Relaxed structures: HfZr4Zn

Films of HfZr4Zn were cut with (110) or (101) faces. Each has the bulk's composition, and bare surfaces. The in-plane lattice was held at the bulk's, and all atoms relaxed.

The (110) surface of HfZr4Zn (P4/mmm), 8.9 Å film, relaxed in r2SCAN:
24
Lattice="12.5043 0 0 0 4.5579 0 0 0 19.6494" pbc="T T F"
Zn 6.252 0 6.308
Zr 2.241 0 6.543
Zr 10.264 0 6.543
Zr 4.557 2.279 6.484
Zr 7.947 2.279 6.484
Hf 0 2.279 6.59
Hf 0 0 8.618
Zr 2.208 2.279 8.641
Zr 10.296 2.279 8.641
Zr 4.44 0 8.654
Zr 8.064 0 8.654
Zn 6.252 2.279 8.778
Zn 6.252 0 10.871
Zr 2.208 0 11.009
Zr 10.296 0 11.009
Hf 0 2.279 11.031
Zr 4.44 2.279 10.995
Zr 8.064 2.279 10.995
Hf 0 0 13.059
Zr 2.241 2.279 13.106
Zr 10.264 2.279 13.106
Zr 4.557 0 13.165
Zr 7.947 0 13.165
Zn 6.252 2.279 13.341

The (110) surface of HfZr4Zn (P4/mmm), 8.9 Å film, relaxed in PBEsol:
24
Lattice="12.6652 0 0 0 4.4327 0 0 0 19.6494" pbc="T T F"
Zn 6.333 0 6.535
Zr 2.277 0 6.609
Zr 10.388 0 6.609
Hf 0 2.216 6.585
Zr 4.54 2.216 6.588
Zr 8.125 2.216 6.588
Hf 0 0 8.629
Zr 4.43 0 8.706
Zr 8.235 0 8.706
Zr 2.127 2.216 8.671
Zr 10.538 2.216 8.671
Zn 6.333 2.216 8.772
Zn 6.333 0 10.877
Zr 4.43 2.216 10.943
Zr 8.235 2.216 10.943
Zr 2.127 0 10.979
Zr 10.538 0 10.979
Hf 0 2.216 11.021
Zr 2.277 2.216 13.041
Zr 10.388 2.216 13.041
Hf 0 0 13.064
Zr 4.54 0 13.061
Zr 8.125 0 13.061
Zn 6.333 2.216 13.114

The (101) surface of HfZr4Zn (P4/mmm), 12.2 Å film, relaxed in r2SCAN:
24
Lattice="12.9124 0 0 0 3.2229 0 0 0 24.2789" pbc="T T F"
Zr 8.17 0 6.562
Zr 1.952 1.611 6.633
Zn 5.754 1.611 7.209
Hf 12.309 0 7.562
Zr 3.681 0 8.517
Zr 9.728 1.611 8.557
Zr 7.076 0 9.388
Zr 1.093 1.611 9.602
Hf 11.522 0 10.623
Zn 4.959 1.611 10.598
Zr 8.865 1.611 11.532
Zr 2.842 0 11.723
Zr 6.344 0 12.556
Zr 0.321 1.611 12.747
Hf 10.576 0 13.656
Zn 4.226 1.611 13.681
Zr 8.092 1.611 14.677
Zr 2.11 0 14.891
Zr 12.369 1.611 15.722
Zr 5.504 0 15.762
Hf 9.788 0 16.717
Zn 3.432 1.611 17.07
Zr 7.233 1.611 17.646
Zr 1.015 0 17.717

The (101) surface of HfZr4Zn (P4/mmm), 12.2 Å film, relaxed in PBEsol:
24
Lattice="13.0472 0 0 0 3.1344 0 0 0 24.2789" pbc="T T F"
Zr 8.116 0 6.717
Zr 1.946 1.567 6.789
Zn 5.722 1.567 7.385
Hf 12.413 0 7.636
Zr 9.826 1.567 8.578
Zr 3.652 0 8.663
Zr 7.146 0 9.5
Zr 1.032 1.567 9.683
Hf 11.609 0 10.652
Zn 4.991 1.567 10.699
Zr 9.035 1.567 11.528
Zr 2.799 0 11.722
Zr 6.482 0 12.557
Zr 0.246 1.567 12.751
Hf 10.72 0 13.627
Zn 4.29 1.567 13.58
Zr 8.25 1.567 14.596
Zr 2.135 0 14.779
Zr 5.629 0 15.616
Zr 12.502 1.567 15.701
Hf 9.915 0 16.643
Zn 3.559 1.567 16.894
Zr 7.335 1.567 17.49
Zr 1.165 0 17.562
